Relaxed structures: NbWCo10

Hydrostatic pressure was applied to NbWCo10. The atoms and the lattice relaxed at each pressure.

NbWCo10 (P312), spin-polarized, relaxed in PBEsol (VASP):
{"group": "P312", "cell": {"a": 4.359, "c": 8.114}, "sites": [["Co", "1a", 0, 0, 0], ["Co", "1c", "1/3", "2/3", 0], ["Co", "1d", "1/3", "2/3", 0.5], ["Co", "1f", "2/3", "1/3", 0.5], ["Co", "6l", 0.0074, 0.3453, 0.2483], ["Nb", "1b", 0, 0, 0.5], ["W", "1e", "2/3", "1/3", 0]]}

NbWCo10 (P312), spin-polarized, relaxed in optPBE-vdW (VASP):
{"group": "P312", "cell": {"a": 4.432, "c": 8.256}, "sites": [["Co", "1a", 0, 0, 0], ["Co", "1c", "1/3", "2/3", 0], ["Co", "1d", "1/3", "2/3", 0.5], ["Co", "1f", "2/3", "1/3", 0.5], ["Co", "6l", 0.0072, 0.3455, 0.2483], ["Nb", "1b", 0, 0, 0.5], ["W", "1e", "2/3", "1/3", 0]]}

NbWCo10 (P312), at 1.5 GPa, spin-polarized, relaxed in r2SCAN (VASP):
{"group": "P312", "cell": {"a": 4.392, "c": 8.268}, "sites": [["Co", "1a", 0, 0, 0], ["Co", "1c", "1/3", "2/3", 0], ["Co", "1d", "1/3", "2/3", 0.5], ["Co", "1f", "2/3", "1/3", 0.5], ["Co", "6l", 0.0077, 0.3459, 0.248], ["Nb", "1b", 0, 0, 0.5], ["W", "1e", "2/3", "1/3", 0]]}

NbWCo10 (P312), at 1.5 GPa, spin-polarized, relaxed in PBEsol (VASP):
{"group": "P312", "cell": {"a": 4.35, "c": 8.096}, "sites": [["Co", "1a", 0, 0, 0], ["Co", "1c", "1/3", "2/3", 0], ["Co", "1d", "1/3", "2/3", 0.5], ["Co", "1f", "2/3", "1/3", 0.5], ["Co", "6l", 0.0073, 0.3451, 0.2484], ["Nb", "1b", 0, 0, 0.5], ["W", "1e", "2/3", "1/3", 0]]}

NbWCo10 (P312), at 1.5 GPa, spin-polarized, relaxed in optPBE-vdW (VASP):
{"group": "P312", "cell": {"a": 4.422, "c": 8.236}, "sites": [["Co", "1a", 0, 0, 0], ["Co", "1c", "1/3", "2/3", 0], ["Co", "1d", "1/3", "2/3", 0.5], ["Co", "1f", "2/3", "1/3", 0.5], ["Co", "6l", 0.0072, 0.3453, 0.2483], ["Nb", "1b", 0, 0, 0.5], ["W", "1e", "2/3", "1/3", 0]]}

NbWCo10 (P312), at 3 GPa, spin-polarized, relaxed in r2SCAN (VASP):
{"group": "P312", "cell": {"a": 4.383, "c": 8.248}, "sites": [["Co", "1a", 0, 0, 0], ["Co", "1c", "1/3", "2/3", 0], ["Co", "1d", "1/3", "2/3", 0.5], ["Co", "1f", "2/3", "1/3", 0.5], ["Co", "6l", 0.0078, 0.3458, 0.2481], ["Nb", "1b", 0, 0, 0.5], ["W", "1e", "2/3", "1/3", 0]]}

NbWCo10 (P312), at 3 GPa, spin-polarized, relaxed in PBEsol (VASP):
{"group": "P312", "cell": {"a": 4.341, "c": 8.078}, "sites": [["Co", "1a", 0, 0, 0], ["Co", "1c", "1/3", "2/3", 0], ["Co", "1d", "1/3", "2/3", 0.5], ["Co", "1f", "2/3", "1/3", 0.5], ["Co", "6l", 0.0073, 0.345, 0.2484], ["Nb", "1b", 0, 0, 0.5], ["W", "1e", "2/3", "1/3", 0]]}

NbWCo10 (P312), at 3 GPa, spin-polarized, relaxed in optPBE-vdW (VASP):
{"group": "P312", "cell": {"a": 4.411, "c": 8.215}, "sites": [["Co", "1a", 0, 0, 0], ["Co", "1c", "1/3", "2/3", 0], ["Co", "1d", "1/3", "2/3", 0.5], ["Co", "1f", "2/3", "1/3", 0.5], ["Co", "6l", 0.0072, 0.3452, 0.2484], ["Nb", "1b", 0, 0, 0.5], ["W", "1e", "2/3", "1/3", 0]]}

NbWCo10 (P312), at 4.5 GPa, spin-polarized, relaxed in r2SCAN (VASP):
{"group": "P312", "cell": {"a": 4.374, "c": 8.229}, "sites": [["Co", "1a", 0, 0, 0], ["Co", "1c", "1/3", "2/3", 0], ["Co", "1d", "1/3", "2/3", 0.5], ["Co", "1f", "2/3", "1/3", 0.5], ["Co", "6l", 0.0078, 0.3458, 0.2481], ["Nb", "1b", 0, 0, 0.5], ["W", "1e", "2/3", "1/3", 0]]}

NbWCo10 (P312), at 4.5 GPa, spin-polarized, relaxed in PBEsol (VASP):
{"group": "P312", "cell": {"a": 4.333, "c": 8.06}, "sites": [["Co", "1a", 0, 0, 0], ["Co", "1c", "1/3", "2/3", 0], ["Co", "1d", "1/3", "2/3", 0.5], ["Co", "1f", "2/3", "1/3", 0.5], ["Co", "6l", 0.0073, 0.3448, 0.2484], ["Nb", "1b", 0, 0, 0.5], ["W", "1e", "2/3", "1/3", 0]]}

NbWCo10 (P312), at 4.5 GPa, spin-polarized, relaxed in optPBE-vdW (VASP):
{"group": "P312", "cell": {"a": 4.401, "c": 8.195}, "sites": [["Co", "1a", 0, 0, 0], ["Co", "1c", "1/3", "2/3", 0], ["Co", "1d", "1/3", "2/3", 0.5], ["Co", "1f", "2/3", "1/3", 0.5], ["Co", "6l", 0.0072, 0.345, 0.2484], ["Nb", "1b", 0, 0, 0.5], ["W", "1e", "2/3", "1/3", 0]]}
